Trigonal Hf4WSe8Te2 from first principles

This crystal was modelled from Hf4SnSe8Te2 (P3m1; itself made from HfSe2 by substitution) by replacing Sn by W.

r2SCAN+rVV10: meta-GGA DFT (VASP), gave the structure
HSE06: hybrid DFT (VASP), at the r2SCAN+rVV10 geometry
rev-vdW-DF2: plane-wave DFT (VASP), relaxed for itself

Computing times, on virtual CPUs of a shared Intel Xeon server
Method | k-points | One run
r2SCAN+rVV10 (VASP) | 11×11×1 | 11 min on 16 CPUs
rev-vdW-DF2 (VASP) | 11×11×1 | 3.7 min on 12 CPUs
TM (VASP) | 11×11×1 | 13 min on 2 CPUs
HSE06 (VASP) | 10×10×1 | 66 min on 16 CPUs
One run is the wall time to compute the 15-atom cell from scratch, at fixed geometry with those k-points, plus any analysis of its bands, orbitals and charges, which differs between methods. HSE06 (VASP) takes its exact exchange from every second k-point along each axis.

A machine-learned potential finds that this structure, once disturbed, distorts and gains at least 32 meV per atom. HSE06 tends to make a metal's bands too wide and its moments too large, so a GGA is often nearer to measurement. The density of states is a broadened average over interpolated bands, and can be 20% or more from the value at the Fermi level itself.

The crystal is trigonal (P3m1). Its primitive cell in extended XYZ format, in Å:
15
Lattice="3.7205 0 0 -1.8602 3.222 0 0 0 31.638" pbc="T T T"
Se 1.86 1.074 4.65
Se 0 2.148 1.644
Se 1.86 1.074 10.88
Se 0 2.148 7.788
Se 1.86 1.074 17.101
Se 0 2.148 14.018
Se 1.86 1.074 30.336
Se 0 2.148 27.337
W 0 0 0.173
Te 1.86 1.074 23.919
Te 0 2.148 20.518
Hf 0 0 6.22
Hf 0 0 12.447
Hf 0 0 18.625
Hf 0 0 25.81

Method | Formation energy (eV/atom) | Volume per atom (Å³) | Density of states within 0.4 eV of E_F (states/eV per atom)
r2SCAN+rVV10 | −1.137 | 25.28 | 0.26
HSE06 | n/a | n/a | 0.18
rev-vdW-DF2 | −0.983 | 24.77 | 0.31

It has no band gap in r2SCAN+rVV10, and the states at the Fermi level are mainly W d and Hf d. It has none in HSE06 either.